Relaxed structures: CoSi2

The outermost plane of Co on both faces of a (110) film of CoSi2 was replaced by Ni, Mo or W. The film has 15 atoms in its cell. They relaxed, at the in-plane lattice that an earlier step gave it.

A (110) film of CoSi2, about 10 Å thick, relaxed in PBEsol (VASP):
15
Lattice="5.078 0 0 0 3.8104 0 0 0 20.6242" pbc="T T F"
Si 1.29 0 6.391
Si 3.788 0 6.391
Co 0 1.905 6.652
Si 1.388 1.905 8.369
Si 3.69 1.905 8.369
Co 0 0 8.484
Si 1.388 0 10.312
Si 3.69 0 10.312
Co 0 1.905 10.312
Co 0 0 12.14
Si 1.388 1.905 12.255
Si 3.69 1.905 12.255
Co 0 1.905 13.972
Si 1.29 0 14.234
Si 3.788 0 14.234

A (110) film of CoSi2, about 10 Å thick, with Ni for the outermost Co, spin-polarized, relaxed in PBEsol (VASP):
15
Lattice="5.078 0 0 0 3.8104 0 0 0 20.84" pbc="T T F"
Si 1.323 0 6.533
Si 3.755 0 6.533
Ni 0 1.905 6.654
Si 1.381 1.905 8.462
Si 3.697 1.905 8.462
Co 0 0 8.607
Si 1.385 0 10.42
Si 3.693 0 10.42
Co 0 1.905 10.42
Co 0 0 12.233
Si 1.381 1.905 12.378
Si 3.697 1.905 12.378
Ni 0 1.905 14.186
Si 1.323 0 14.307
Si 3.755 0 14.307

A (110) film of CoSi2, about 10 Å thick, with Mo for the outermost Co, relaxed in PBEsol (VASP):
15
Lattice="5.078 0 0 0 3.8104 0 0 0 20.84" pbc="T T F"
Mo 0 1.905 6.477
Si 1.421 0 6.567
Si 3.657 0 6.567
Si 1.381 1.905 8.474
Si 3.697 1.905 8.474
Co 0 0 8.56
Si 1.381 0 10.42
Si 3.697 0 10.42
Co 0 1.905 10.42
Co 0 0 12.28
Si 1.381 1.905 12.366
Si 3.697 1.905 12.366
Si 1.421 0 14.273
Si 3.657 0 14.273
Mo 0 1.905 14.363

A (110) film of CoSi2, about 10 Å thick, with W for the outermost Co, relaxed in PBEsol (VASP):
15
Lattice="5.078 0 0 0 3.8104 0 0 0 20.84" pbc="T T F"
Si 1.426 0 6.51
Si 3.652 0 6.51
W 0 1.905 6.47
Si 1.38 1.905 8.482
Si 3.698 1.905 8.482
Co 0 0 8.554
Si 1.379 0 10.42
Si 3.699 0 10.42
Co 0 1.905 10.42
Co 0 0 12.286
Si 1.38 1.905 12.358
Si 3.698 1.905 12.358
Si 1.426 0 14.33
Si 3.652 0 14.33
W 0 1.905 14.37
